Relaxed structures: Li2NbBiO6

One point defect at a time was put into Li2NbBiO6: Li-on-Nb antisite; Bi vacancy; Nb-on-Bi antisite. The perfect cell has 40 atoms. Its lattice was held, and the atoms relaxed.

A neutral Li-on-Nb antisite in Li2NbBiO6 (R3), 40-atom cell, spin-polarized, relaxed in PBEsol (VASP):
{"group": "R3", "cell": {"a": 10.691, "c": 14.29}, "sites": [["Bi", "3a", 0, 0, 0.1441], ["Bi", "9b", 0.1728, 0.3493, 0.4802], ["Li", "3a", 0, 0, 0.3665], ["Li", "3a", 0, 0, 0.6598], ["Li", "3a", 0, 0, 0.8456], ["Li", "9b", 0.1621, 0.8215, 0.9756], ["Li", "9b", 0.1655, 0.3404, 0.7024], ["Nb", "9b", 0.1666, 0.8287, 0.1882], ["O", "9b", 0.0048, 0.1965, 0.582], ["O", "9b", 0.0097, 0.6942, 0.5815], ["O", "9b", 0.0215, 0.1802, 0.8922], ["O", "9b", 0.0234, 0.8357, 0.0848], ["O", "9b", 0.024, 0.1639, 0.244], ["O", "9b", 0.0247, 0.861, 0.7573], ["O", "9b", 0.0349, 0.3432, 0.0841], ["O", "9b", 0.1543, 0.6789, 0.0888]]}

A neutral Bi vacancy in Li2NbBiO6 (R3), 40-atom cell, spin-polarized, relaxed in PBEsol (VASP):
{"group": "R3", "cell": {"a": 10.691, "c": 14.29}, "sites": [["Bi", "9b", 0.0043, 0.5055, 0.1464], ["Li", "3a", 0, 0, 0.3221], ["Li", "3a", 0, 0, 0.6396], ["Li", "9b", 0.0023, 0.5012, 0.3623], ["Li", "9b", 0.167, 0.3359, 0.9724], ["Nb", "3a", 0, 0, 0.8598], ["Nb", "9b", 0.0193, 0.5011, 0.86], ["O", "9b", 0.0055, 0.1848, 0.5745], ["O", "9b", 0.0069, 0.3523, 0.7585], ["O", "9b", 0.0093, 0.167, 0.2579], ["O", "9b", 0.0202, 0.6686, 0.2452], ["O", "9b", 0.0404, 0.81, 0.0824], ["O", "9b", 0.1454, 0.1401, 0.7554], ["O", "9b", 0.1632, 0.6925, 0.0812], ["O", "9b", 0.173, 0.0274, 0.9157]]}

A neutral Nb-on-Bi antisite in Li2NbBiO6 (R3), 40-atom cell, relaxed in PBEsol (VASP):
{"group": "R3", "cell": {"a": 10.691, "c": 14.29}, "sites": [["Bi", "9b", 0.0021, 0.5045, 0.1429], ["Li", "3a", 0, 0, 0.3629], ["Li", "3a", 0, 0, 0.6454], ["Li", "9b", 0.0042, 0.4915, 0.3582], ["Li", "9b", 0.1693, 0.8262, 0.9793], ["Nb", "3a", 0, 0, 0.1479], ["Nb", "3a", 0, 0, 0.8553], ["Nb", "9b", 0.0081, 0.4993, 0.8551], ["O", "9b", 0.0049, 0.1934, 0.5785], ["O", "9b", 0.0148, 0.1552, 0.2465], ["O", "9b", 0.0178, 0.6689, 0.2426], ["O", "9b", 0.0242, 0.3369, 0.0857], ["O", "9b", 0.0294, 0.8569, 0.0909], ["O", "9b", 0.1443, 0.1423, 0.7521], ["O", "9b", 0.1659, 0.6919, 0.0861], ["O", "9b", 0.1735, 0.0282, 0.9116]]}
